Computed properties of Rb5KO2Te (P4/mmm)

This crystal was built from Cs5AgO2Te (P4/mmm) by replacing Cs by Rb, then replacing Ag by K.

Method
The geometry is from HSE06 (our DFT code, 420 eV cutoff) under symmetry constraints. Single-point runs followed with LAK (VASP). Values from r2SCAN (our DFT code) and the machine-learned potential SevenNet-l3i5 follow a separate relaxation.

Computing times, on virtual CPUs of a shared AMD EPYC server
Method | k-points | One run
HSE06 (our DFT code) | 4×4×3 | 48 s on 2 CPUs
r2SCAN (our DFT code) | 4×4×3 | 42 s on 1 CPU
LAK (VASP) | 4×4×3 | not given
mBEEF (VASP) | 4×4×3 | not given
HISS (our DFT code) | 3×3×2 | 61 s on 1 CPU
SevenNet-l3i5 | n/a | under 1 s on 1 CPU
One run is the wall time to compute the 9-atom cell from scratch, at fixed geometry with those k-points, plus any analysis of its bands, orbitals and charges, which differs between methods. Semilocal runs correct the energies, forces and stresses of HISS (our DFT code) for a coarse k-mesh, and a single run's time leaves them out.

Spin-orbit coupling is left out of the properties listed below, though the crystal holds Te.

Structure
The crystal is tetragonal, P4/mmm (No. 123), with a = 5.519 Å, c = 11.346 Å. Its sites are O 2g (0, 0, 0.2771); K 1b (0, 0, 1/2); Te 1c (1/2, 1/2, 0); Rb 1a (0, 0, 0), 4i (0, 1/2, 0.2234).

Properties
Property | Method and value
Band gap (eV) | HSE06 gives 1.19, r2SCAN gives 0.41, LAK gives 0.30
Formation energy (eV/atom) | HSE06 gives −0.935, r2SCAN gives −1.089, SevenNet-l3i5 gives −0.983
Volume per atom (Å³) | HSE06 gives 38.40, r2SCAN gives 38.33, SevenNet-l3i5 gives 39.39
Bulk modulus (GPa) | SevenNet-l3i5 gives 14
Harmonic-mean electron mass (m_e) | r2SCAN gives 0.426, LAK gives 0.383
Shear modulus (GPa) | SevenNet-l3i5 gives 6
Debye temperature from elasticity (K) | SevenNet-l3i5 gives 141
Highest TO phonon at Γ (cm⁻¹) | HSE06 gives 303, r2SCAN gives 296, SevenNet-l3i5 gives 240

The hybrid HISS in our DFT code disagrees on the band gap, giving 1.66 eV.

Stability
At 0 K, HSE06 finds no imaginary vibration at the zone centre.